Relaxed structures: LaScO3

In LaScO3, every La atom was replaced by Al or Bi. Each began in the structure of LaScO3, and the atoms and the lattice relaxed within its symmetry.

AlScO3 (Pnma), unstable to distortion according to a learned potential, relaxed in PBEsol:
{"group": "Pnma", "cell": {"a": 5.109, "b": 8.003, "c": 5.09}, "sites": [["Al", "4c", 0.0032, 0.75, 0.0196], ["O", "4c", 0.1532, 0.25, 0.6485], ["O", "8d", 0.1564, 0.0852, 0.1513], ["Sc", "4b", 0, 0, 0.5]]}

BiScO3 (Pnma), relaxed in PBEsol:
{"group": "Pnma", "cell": {"a": 5.834, "b": 7.992, "c": 5.532}, "sites": [["Bi", "4c", 0.0452, 0.75, 0.9894], ["O", "4c", 0.0364, 0.25, 0.6143], ["O", "8d", 0.1917, 0.0545, 0.1845], ["Sc", "4b", 0, 0, 0.5]]}
